Relaxed structures: Ta6PdPt

In Ta6PdPt, every Ta atom was replaced by Ti, V or Nb. Each began in the structure of Ta6PdPt, and the atoms and the lattice relaxed within its symmetry.

Ta6PdPt (Pm-3), relaxed in OFR2 (VASP):
{"group": "Pm-3", "cell": {"a": 5.143}, "sites": [["Pd", "1a", 0, 0, 0], ["Pt", "1b", 0.5, 0.5, 0.5], ["Ta", "6f", 0, 0.5, 0.2504]]}

Ta6PdPt (Pm-3), relaxed in revTPSS (VASP):
{"group": "Pm-3", "cell": {"a": 5.141}, "sites": [["Pd", "1a", 0, 0, 0], ["Pt", "1b", 0.5, 0.5, 0.5], ["Ta", "6f", 0, 0.5, 0.2508]]}

Ti6PdPt (Pm-3), relaxed in PBEsol (VASP):
{"group": "Pm-3", "cell": {"a": 4.986}, "sites": [["Pd", "1a", 0, 0, 0], ["Pt", "1b", 0.5, 0.5, 0.5], ["Ti", "6f", 0, 0.5, 0.2515]]}

Ti6PdPt (Pm-3), relaxed in OFR2 (VASP):
{"group": "Pm-3", "cell": {"a": 5.007}, "sites": [["Pd", "1a", 0, 0, 0], ["Pt", "1b", 0.5, 0.5, 0.5], ["Ti", "6f", 0, 0.5, 0.2517]]}

Ti6PdPt (Pm-3), relaxed in revTPSS (VASP):
{"group": "Pm-3", "cell": {"a": 4.995}, "sites": [["Pd", "1a", 0, 0, 0], ["Pt", "1b", 0.5, 0.5, 0.5], ["Ti", "6f", 0, 0.5, 0.2513]]}

Ti6PdPt (Pm-3), relaxed in HSE06 (VASP):
{"group": "Pm-3", "cell": {"a": 5.019}, "sites": [["Pd", "1a", 0, 0, 0], ["Pt", "1b", 0.5, 0.5, 0.5], ["Ti", "6f", 0, 0.5, 0.2527]]}

V6PdPt (Pm-3), relaxed in revTPSS (VASP):
{"group": "Pm-3", "cell": {"a": 4.764}, "sites": [["Pd", "1a", 0, 0, 0], ["Pt", "1b", 0.5, 0.5, 0.5], ["V", "6f", 0, 0.5, 0.2508]]}

Nb6PdPt (Pm-3), relaxed in r2SCAN (VASP):
{"group": "Pm-3", "cell": {"a": 5.171}, "sites": [["Nb", "6f", 0, 0.5, 0.2515], ["Pd", "1a", 0, 0, 0], ["Pt", "1b", 0.5, 0.5, 0.5]]}

Nb6PdPt (Pm-3), relaxed in PBEsol (VASP):
{"group": "Pm-3", "cell": {"a": 5.128}, "sites": [["Nb", "6f", 0, 0.5, 0.2517], ["Pd", "1a", 0, 0, 0], ["Pt", "1b", 0.5, 0.5, 0.5]]}

Nb6PdPt (Pm-3), relaxed in OFR2 (VASP):
{"group": "Pm-3", "cell": {"a": 5.141}, "sites": [["Nb", "6f", 0, 0.5, 0.2515], ["Pd", "1a", 0, 0, 0], ["Pt", "1b", 0.5, 0.5, 0.5]]}

Nb6PdPt (Pm-3), relaxed in revTPSS (VASP):
{"group": "Pm-3", "cell": {"a": 5.166}, "sites": [["Nb", "6f", 0, 0.5, 0.2514], ["Pd", "1a", 0, 0, 0], ["Pt", "1b", 0.5, 0.5, 0.5]]}

Nb6PdPt (Pm-3), relaxed in HSE06 (VASP):
{"group": "Pm-3", "cell": {"a": 5.147}, "sites": [["Nb", "6f", 0, 0.5, 0.2511], ["Pd", "1a", 0, 0, 0], ["Pt", "1b", 0.5, 0.5, 0.5]]}

V6PdPt (Pm-3), held on the lattice of Ta6PdPt, relaxed in r2SCAN (VASP):
{"group": "Pm-3", "cell": {"a": 5.169}, "sites": [["Pd", "1a", 0, 0, 0], ["Pt", "1b", 0.5, 0.5, 0.5], ["V", "6f", 0, 0.5, 0.2549]]}

V6PdPt (Pm-3), held on the lattice of Ta6PdPt, relaxed in PBEsol (VASP):
{"group": "Pm-3", "cell": {"a": 5.135}, "sites": [["Pd", "1a", 0, 0, 0], ["Pt", "1b", 0.5, 0.5, 0.5], ["V", "6f", 0, 0.5, 0.2552]]}

V6PdPt (Pm-3), held on the lattice of Ta6PdPt, relaxed in OFR2 (VASP):
{"group": "Pm-3", "cell": {"a": 5.143}, "sites": [["Pd", "1a", 0, 0, 0], ["Pt", "1b", 0.5, 0.5, 0.5], ["V", "6f", 0, 0.5, 0.2538]]}

V6PdPt (Pm-3), held on the lattice of Ta6PdPt, relaxed in revTPSS (VASP):
{"group": "Pm-3", "cell": {"a": 5.141}, "sites": [["Pd", "1a", 0, 0, 0], ["Pt", "1b", 0.5, 0.5, 0.5], ["V", "6f", 0, 0.5, 0.2532]]}
